Relaxed structures: Zr4Se3S

In Zr4Se3S, every Zr atom was replaced by Ti, Sn or Hf. Each began in the structure of Zr4Se3S, and the atoms and the lattice relaxed within its symmetry.

Zr4Se3S (C2), relaxed in SCAN+rVV10 (VASP):
{"group": "C2", "cell": {"a": 5.017, "b": 12.33, "c": 5.016, "beta": 90.26}, "sites": [["S", "2b", 0, 0.0823, 0.5], ["Se", "2a", 0, 0.584, 0], ["Se", "4c", 0.2476, 0.8336, 0.7515], ["Zr", "2a", 0, 0.0027, 0], ["Zr", "2b", 0, 0.5019, 0.5], ["Zr", "4c", 0.245, 0.2478, 0.7456]]}

Zr4Se3S (C2), relaxed in HSE06 (our DFT code):
{"group": "C2", "cell": {"a": 4.998, "b": 12.311, "c": 4.998, "beta": 90.21}, "sites": [["S", "2b", 0, 0.0824, 0.5], ["Se", "2a", 0, 0.5842, 0], ["Se", "4c", 0.2476, 0.8336, 0.7517], ["Zr", "2a", 0, 0.0027, 0], ["Zr", "2b", 0, 0.5018, 0.5], ["Zr", "4c", 0.245, 0.2477, 0.7454]]}

Ti4Se3S (C2), relaxed in PBEsol (our DFT code):
{"group": "C2", "cell": {"a": 4.694, "b": 11.585, "c": 4.693, "beta": 90.16}, "sites": [["S", "2b", 0, 0.0827, 0.5], ["Se", "2a", 0, 0.5847, 0], ["Se", "4c", 0.2472, 0.8337, 0.7519], ["Ti", "2a", 0, 0.0032, 0], ["Ti", "2b", 0, 0.5022, 0.5], ["Ti", "4c", 0.2431, 0.2467, 0.7437]]}

Ti4Se3S (C2), relaxed in SCAN+rVV10 (VASP):
{"group": "C2", "cell": {"a": 4.726, "b": 11.697, "c": 4.728, "beta": 90.1}, "sites": [["S", "2b", 0, 0.0829, 0.5], ["Se", "2a", 0, 0.5846, 0], ["Se", "4c", 0.2472, 0.8338, 0.7512], ["Ti", "2a", 0, 0.003, 0], ["Ti", "2b", 0, 0.5022, 0.5], ["Ti", "4c", 0.243, 0.2466, 0.745]]}

Ti4Se3S (C2), relaxed in HSE06 (our DFT code):
{"group": "C2", "cell": {"a": 4.692, "b": 11.762, "c": 4.69, "beta": 90.15}, "sites": [["S", "2b", 0, 0.0828, 0.5], ["Se", "2a", 0, 0.5852, 0], ["Se", "4c", 0.2472, 0.8341, 0.752], ["Ti", "2a", 0, 0.0029, 0], ["Ti", "2b", 0, 0.5016, 0.5], ["Ti", "4c", 0.2429, 0.2465, 0.7436]]}

Sn4Se3S (C2), unstable to distortion according to a learned potential, relaxed in r2SCAN (our DFT code):
{"group": "C2", "cell": {"a": 5.395, "b": 15.208, "c": 5.431, "beta": 90.31}, "sites": [["S", "2b", 0, 0.0642, 0.5], ["Se", "2a", 0, 0.589, 0], ["Se", "4c", 0.2424, 0.8332, 0.7763], ["Sn", "2a", 0, 0.0035, 0], ["Sn", "2b", 0, 0.5061, 0.5], ["Sn", "4c", 0.2382, 0.7522, 0.2431]]}

Sn4Se3S (C2), unstable to distortion according to a learned potential, relaxed in PBEsol (our DFT code):
{"group": "C2", "cell": {"a": 5.412, "b": 14.192, "c": 5.404, "beta": 90.05}, "sites": [["S", "2b", 0, 0.9226, 0.5], ["Se", "2a", 0, 0.4136, 0], ["Se", "4c", 0.2458, 0.1657, 0.2417], ["Sn", "2a", 0, 0.9963, 0], ["Sn", "2b", 0, 0.4976, 0.5], ["Sn", "4c", 0.2459, 0.7525, 0.2567]]}

Sn4Se3S (C2), unstable to distortion according to a learned potential, relaxed in SCAN+rVV10 (VASP):
{"group": "C2", "cell": {"a": 5.381, "b": 15.03, "c": 5.418, "beta": 90.37}, "sites": [["S", "2b", 0, 0.0657, 0.5], ["Se", "2a", 0, 0.589, 0], ["Se", "4c", 0.2424, 0.8334, 0.7766], ["Sn", "2a", 0, 0.0027, 0], ["Sn", "2b", 0, 0.506, 0.5], ["Sn", "4c", 0.2369, 0.7516, 0.242]]}

Sn4Se3S (C2), unstable to distortion according to a learned potential, relaxed in HSE06 (our DFT code):
{"group": "C2", "cell": {"a": 5.389, "b": 15.23, "c": 5.419, "beta": 90.42}, "sites": [["S", "2b", 0, 0.0635, 0.5], ["Se", "2a", 0, 0.5895, 0], ["Se", "4c", 0.2411, 0.8336, 0.7784], ["Sn", "2a", 0, 0.0033, 0], ["Sn", "2b", 0, 0.5058, 0.5], ["Sn", "4c", 0.237, 0.7521, 0.2428]]}

Hf4Se3S (C2), relaxed in PBEsol (our DFT code):
{"group": "C2", "cell": {"a": 4.927, "b": 12.056, "c": 4.926, "beta": 90.22}, "sites": [["Hf", "2a", 0, 0.0032, 0], ["Hf", "2b", 0, 0.5022, 0.5], ["Hf", "4c", 0.2442, 0.2475, 0.7447], ["S", "2b", 0, 0.0821, 0.5], ["Se", "2a", 0, 0.584, 0], ["Se", "4c", 0.2472, 0.8335, 0.752]]}

Hf4Se3S (C2), relaxed in SCAN+rVV10 (VASP):
{"group": "C2", "cell": {"a": 4.93, "b": 12.078, "c": 4.929, "beta": 90.18}, "sites": [["Hf", "2a", 0, 0.0032, 0], ["Hf", "2b", 0, 0.5022, 0.5], ["Hf", "4c", 0.2444, 0.2475, 0.7448], ["S", "2b", 0, 0.0821, 0.5], ["Se", "2a", 0, 0.584, 0], ["Se", "4c", 0.2475, 0.8336, 0.7518]]}

Hf4Se3S (C2), relaxed in HSE06 (our DFT code):
{"group": "C2", "cell": {"a": 4.96, "b": 12.153, "c": 4.959, "beta": 90.18}, "sites": [["Hf", "2a", 0, 0.003, 0], ["Hf", "2b", 0, 0.5021, 0.5], ["Hf", "4c", 0.2448, 0.2476, 0.7452], ["S", "2b", 0, 0.0823, 0.5], ["Se", "2a", 0, 0.584, 0], ["Se", "4c", 0.2476, 0.8336, 0.7516]]}

Ti4Se3S (C2), held on the lattice of Zr4Se3S, relaxed in r2SCAN (our DFT code):
{"group": "C2", "cell": {"a": 5.031, "b": 12.386, "c": 5.03, "beta": 90.22}, "sites": [["S", "2b", 0, 0.0834, 0.5], ["Se", "2a", 0, 0.5845, 0], ["Se", "4c", 0.2485, 0.8332, 0.7504], ["Ti", "2a", 0, 0.0041, 0], ["Ti", "2b", 0, 0.5026, 0.5], ["Ti", "4c", 0.2417, 0.2463, 0.7427]]}

Ti4Se3S (C2), held on the lattice of Zr4Se3S, relaxed in PBEsol (our DFT code):
{"group": "C2", "cell": {"a": 4.975, "b": 12.228, "c": 4.975, "beta": 90.28}, "sites": [["S", "2b", 0, 0.0834, 0.5], ["Se", "2a", 0, 0.5846, 0], ["Se", "4c", 0.2481, 0.8333, 0.7509], ["Ti", "2a", 0, 0.0039, 0], ["Ti", "2b", 0, 0.5027, 0.5], ["Ti", "4c", 0.2419, 0.2463, 0.7428]]}

Ti4Se3S (C2), held on the lattice of Zr4Se3S, relaxed in SCAN+rVV10 (VASP):
{"group": "C2", "cell": {"a": 5.017, "b": 12.33, "c": 5.017, "beta": 90.26}, "sites": [["S", "2b", 0, 0.0832, 0.5], ["Se", "2a", 0, 0.5848, 0], ["Se", "4c", 0.2484, 0.8334, 0.7506], ["Ti", "2a", 0, 0.004, 0], ["Ti", "2b", 0, 0.502, 0.5], ["Ti", "4c", 0.2418, 0.2464, 0.7425]]}

Ti4Se3S (C2), held on the lattice of Zr4Se3S, relaxed in HSE06 (our DFT code):
{"group": "C2", "cell": {"a": 4.999, "b": 12.307, "c": 4.998, "beta": 90.23}, "sites": [["S", "2b", 0, 0.0831, 0.5], ["Se", "2a", 0, 0.585, 0], ["Se", "4c", 0.2478, 0.8332, 0.7513], ["Ti", "2a", 0, 0.0041, 0], ["Ti", "2b", 0, 0.502, 0.5], ["Ti", "4c", 0.2402, 0.2465, 0.7415]]}
